Relaxed structures: Mo3ReS8

In Mo3ReS8, every Re atom was replaced by Nb or Ta. Each began in the structure of Mo3ReS8, and the atoms and the lattice relaxed within its symmetry.

Mo3ReS8 (P-6m2), spin-polarized, unstable to distortion according to a learned potential, relaxed in PBEsol+D3(BJ)-ATM (our DFT code):
{"group": "P-6m2", "cell": {"a": 3.106, "c": 23.476}, "sites": [["Mo", "1f", "2/3", "1/3", 0.5], ["Mo", "2h", "1/3", "2/3", 0.2486], ["Re", "1e", "2/3", "1/3", 0], ["S", "2h", "1/3", "2/3", 0.0668], ["S", "2h", "1/3", "2/3", 0.4333], ["S", "2i", "2/3", "1/3", 0.1818], ["S", "2i", "2/3", "1/3", 0.3153]]}

Mo3NbS8 (P-6m2), relaxed in PBE+D3(BJ) (GPAW):
{"group": "P-6m2", "cell": {"a": 3.185, "c": 23.975}, "sites": [["Mo", "1f", "2/3", "1/3", 0.5], ["Mo", "2h", "1/3", "2/3", 0.2501], ["Nb", "1e", "2/3", "1/3", 0], ["S", "2h", "1/3", "2/3", 0.067], ["S", "2h", "1/3", "2/3", 0.4352], ["S", "2i", "2/3", "1/3", 0.1853], ["S", "2i", "2/3", "1/3", 0.3148]]}

Mo3NbS8 (P-6m2), relaxed in PBEsol+D3(BJ)-ATM (our DFT code):
{"group": "P-6m2", "cell": {"a": 3.151, "c": 23.416}, "sites": [["Mo", "1f", "2/3", "1/3", 0.5], ["Mo", "2h", "1/3", "2/3", 0.2499], ["Nb", "1e", "2/3", "1/3", 0], ["S", "2h", "1/3", "2/3", 0.0686], ["S", "2h", "1/3", "2/3", 0.4339], ["S", "2i", "2/3", "1/3", 0.1838], ["S", "2i", "2/3", "1/3", 0.316]]}

Mo3TaS8 (P-6m2), relaxed in PBEsol+D3(BJ)-ATM (our DFT code):
{"group": "P-6m2", "cell": {"a": 3.153, "c": 23.465}, "sites": [["Mo", "1f", "2/3", "1/3", 0.5], ["Mo", "2h", "1/3", "2/3", 0.2505], ["S", "2h", "1/3", "2/3", 0.0682], ["S", "2h", "1/3", "2/3", 0.434], ["S", "2i", "2/3", "1/3", 0.1845], ["S", "2i", "2/3", "1/3", 0.3165], ["Ta", "1e", "2/3", "1/3", 0]]}
